Computed properties of TiCoNi2Ge2 (P4mm)

This crystal was modelled from TiPdNi2Ge2 (P4mm; itself made from PdNiGe by substitution) by replacing Pd by Co.

Method
We optimised the atoms and lattice with plane-wave r2SCAN, keeping the symmetry. For comparison we relaxed it with the hybrid HSE06 and PBEsol.

Computing times, on virtual CPUs of a shared AMD EPYC server
Method | k-points | One run
r2SCAN | 10×10×6 | 2.3 min on 1 CPU
PBEsol | 10×10×6 | 79 s on 1 CPU
r2SCAN (second run) | 10×10×6 | 89 s on 1 CPU
HISS | 8×8×5 | 76 s on 6 CPUs
HSE06 | 8×8×5 | 69 s on 6 CPUs
PBEsol+DMFT (w2dynamics) | 14×14×10 | not given
One run is the wall time to compute the 6-atom cell from scratch, at fixed geometry with those k-points, plus any analysis of its bands, orbitals and charges, which differs between methods. DMFT's k-points and times are for primitive cells, which can have fewer atoms, and one run covers its bands and all the iterations of its loop.

r2SCAN tends to overstate a metal's moments. HSE06 tends to make a metal's bands too wide and its moments too large, so a GGA is often nearer to measurement. The density of states is a broadened average over interpolated bands, and can be 20% or more from the value at the Fermi level itself. Bulk TiCoNi2Ge2 was computed with parallel spins. At its relaxed geometry under PBEsol, the lower of two antiparallel starts ends within 15 meV per magnetic atom, so the true order is left open. That test may not hold for r2SCAN, which finds much larger moments.

Properties
Formation energy (eV/atom): r2SCAN gives −0.291, HSE06 gives −0.390, PBEsol gives −0.346
Spin moment per atom (μB): r2SCAN gives 0.50, HSE06 gives 0.56, PBEsol gives 0.30
Volume per atom (Å³): r2SCAN gives 13.27, HSE06 gives 13.69, PBEsol gives 12.89
Density of states at E_F (states/eV per atom): r2SCAN gives 0.46, HSE06 gives 0.29, PBEsol gives 1.13
Highest phonon at Γ (cm⁻¹): HSE06 gives 302, PBEsol gives 320

It has no band gap in r2SCAN, and the states at the Fermi level are mainly Co d, Ti d and Ni d. It has none in HISS or HSE06 either. Dynamical mean-field theory (PBEsol+DMFT in w2dynamics; U = 7.3 eV and J = 0.88 eV on Co d; U = 8.5 eV and J = 0.93 eV on Ni d; U = 3.7 eV and J = 0.57 eV on Ti d) describes the paramagnet at 600 K. Such results depend on U and J. The paramagnet is a Fermi liquid. It has a mass enhancement of 1.6 and no large unscreened d moment.

Stability
At 0 K, r2SCAN finds it unstable against strain, though PBEsol finds no imaginary vibration at the zone centre.

Structure
The crystal is tetragonal (P4mm). Its primitive cell in POSCAR format:
TiCoNi2Ge2
1.0
3.6209 0 0
0 3.6209 0
0 0 6.0736
Ti Ni Ge Co
1 2 2 1
Direct
0.5 0.5 0.6695
0.5 0 0.0025
0 0.5 0.0025
0.5 0.5 0.2565
0 0 0.7362
0 0 0.3327